Computed properties of Ba2PdHgO4 (P4/mmm)

The starting structure is that of HgBa2CuO4 (P4/mmm), with Cu replaced by Pd.

Quantum ESPRESSO relaxed the cell in PBEsol, with GBRV 1.5 ultrasoft PBEsol pseudopotentials, cutoffs of 40 Ry for the orbitals and 320 Ry for the density, and Gaussian smearing of 0.1 eV. That geometry also served for r2SCAN (VASP). A copy was also relaxed with the machine-learned potential SevenNet-0.

Computing times, on virtual CPUs of a shared server
Method | k-points | One run
PBEsol (Quantum ESPRESSO) | 10×10×4 | 2 min on 6 CPUs
r2SCAN (VASP) | 10×10×4 | not given
SevenNet-0 | n/a | under 1 s on 1 CPU
One run is the wall time to compute the 8-atom cell from scratch, at fixed geometry with those k-points, plus any analysis of its bands, orbitals and charges, which differs between methods.

A machine-learned potential finds that this structure, once disturbed, distorts and gains at least 18 meV per atom. The density of states is a broadened average over interpolated bands, and can be 20% or more from the value at the Fermi level itself. The orbitals' densities at the program's own Fermi level add up to more than the PBEsol density of states. Two such values in three are over 10% too low, and some by half.

Tetragonal, P4/mmm (No. 123), with a = 3.971 Å, c = 9.693 Å
O 2g (0, 0, 0.204), 2e (0, 1/2, 1/2)
Pd 1b (0, 0, 1/2)
Ba 2h (1/2, 1/2, 0.303)
Hg 1a (0, 0, 0)

Property | PBEsol | SevenNet-0 | r2SCAN
Formation energy (eV/atom) | −1.591 | −1.564 | n/a
Volume per atom (Å³) | 19.10 | 20.31 | n/a
Density of states at E_F (states/eV per atom) | 0.26 | n/a | 0.19

It has no band gap in PBEsol, and the states at the Fermi level are mainly Pd d and O p.

At 0 K, SevenNet-0 finds almost no stiffness against one strain.